Relaxed structures: HfRhGe

In HfRhGe, a fraction x of the Ge atoms was replaced by Si. Every composition used one cell of 9 atoms with 3 of these sites, and the atoms and the lattice relaxed.

Hf3Rh3SiGe2 (P-6), relaxed in PBE (VASP):
{"group": "P-6", "cell": {"a": 6.573, "c": 3.938}, "sites": [["Ge", "1b", 0, 0, 0.5], ["Ge", "1c", "1/3", "2/3", 0], ["Hf", "3k", 0.4312, 0.4244, 0.5], ["Rh", "3j", 0.2572, 0.0118, 0], ["Si", "1e", "2/3", "1/3", 0]]}

Hf3Rh3Si2Ge (P-6), relaxed in PBE (VASP):
{"group": "P-6", "cell": {"a": 6.571, "c": 3.866}, "sites": [["Ge", "1a", 0, 0, 0], ["Hf", "3k", 0.0918, 0.7522, 0.5], ["Rh", "3j", 0.4264, 0.0823, 0], ["Si", "1c", "1/3", "2/3", 0], ["Si", "1f", "2/3", "1/3", 0.5]]}

HfRhSi (P-62m), relaxed in PBE (VASP):
{"group": "P-62m", "cell": {"a": 6.495, "c": 3.899}, "sites": [["Hf", "3g", 0, 0.5742, 0.5], ["Rh", "3f", 0, 0.2482, 0], ["Si", "1b", 0, 0, 0.5], ["Si", "2c", "1/3", "2/3", 0]]}
